Relaxed structures: TiOBr

Sheets with different numbers of (001) layers were taken from layered TiOBr, stacked as in the bulk. Each sheet stands free in vacuum, and its atoms and in-plane lattice relaxed.

TiOBr (Pmmn), relaxed in PBE+D3(BJ) (VASP):
{"group": "Pmmn", "origin": 2, "cell": {"a": 3.352, "b": 4.017, "c": 7.886}, "sites": [["Br", "2a", 0.25, 0.25, 0.6718], ["O", "2a", 0.25, 0.25, 0.0722], ["Ti", "2b", 0.25, 0.75, 0.0807]]}

A sheet of TiOBr (Pmmn), 1 layer, relaxed in PBE+D3(BJ) (VASP):
6
Lattice="3.9732 0 0 0 3.3363 0 0 0 18.1451" pbc="T T F"
Br 0 0 6.441
Ti 0 1.668 8.384
O 1.987 1.668 8.475
O 0 0 9.671
Ti 1.987 0 9.761
Br 1.987 1.668 11.704

A sheet of TiOBr (Pmmn), 2 layers, relaxed in PBE+D3(BJ) (VASP):
12
Lattice="3.9746 0 0 0 3.3361 0 0 0 25.9915" pbc="T T F"
Br 0 0 6.372
Ti 0 1.668 8.316
O 1.987 1.668 8.402
O 0 0 9.601
Ti 1.987 0 9.687
Br 1.987 1.668 11.624
Br 0 0 14.368
Ti 0 1.668 16.305
O 1.987 1.668 16.391
O 0 0 17.589
Ti 1.987 0 17.676
Br 1.987 1.668 19.619
